Relaxed structures: CuBiTe2

Hydrostatic pressure was applied to CuBiTe2. The atoms and the lattice relaxed at each pressure.

CuBiTe2 (R-3m), at 1.5 GPa, relaxed in r2SCAN (VASP):
{"group": "R-3m", "cell": {"a": 4.204, "c": 20.576}, "sites": [["Bi", "3a", 0, 0, 0], ["Cu", "3b", 0, 0, 0.5], ["Te", "6c", 0, 0, 0.2369]]}

CuBiTe2 (R-3m), at 1.5 GPa, relaxed in PBEsol (VASP):
{"group": "R-3m", "cell": {"a": 4.124, "c": 20.468}, "sites": [["Bi", "3a", 0, 0, 0], ["Cu", "3b", 0, 0, 0.5], ["Te", "6c", 0, 0, 0.2349]]}

CuBiTe2 (R-3m), at 3 GPa, relaxed in r2SCAN (VASP):
{"group": "R-3m", "cell": {"a": 4.168, "c": 20.473}, "sites": [["Bi", "3a", 0, 0, 0], ["Cu", "3b", 0, 0, 0.5], ["Te", "6c", 0, 0, 0.2365]]}

CuBiTe2 (R-3m), at 3 GPa, relaxed in PBEsol (VASP):
{"group": "R-3m", "cell": {"a": 4.086, "c": 20.422}, "sites": [["Bi", "3a", 0, 0, 0], ["Cu", "3b", 0, 0, 0.5], ["Te", "6c", 0, 0, 0.2346]]}

CuBiTe2 (R-3m), at 6 GPa, relaxed in r2SCAN (VASP):
{"group": "R-3m", "cell": {"a": 4.101, "c": 20.333}, "sites": [["Bi", "3a", 0, 0, 0], ["Cu", "3b", 0, 0, 0.5], ["Te", "6c", 0, 0, 0.2359]]}

CuBiTe2 (R-3m), at 6 GPa, relaxed in PBEsol (VASP):
{"group": "R-3m", "cell": {"a": 4.018, "c": 20.366}, "sites": [["Bi", "3a", 0, 0, 0], ["Cu", "3b", 0, 0, 0.5], ["Te", "6c", 0, 0, 0.2343]]}
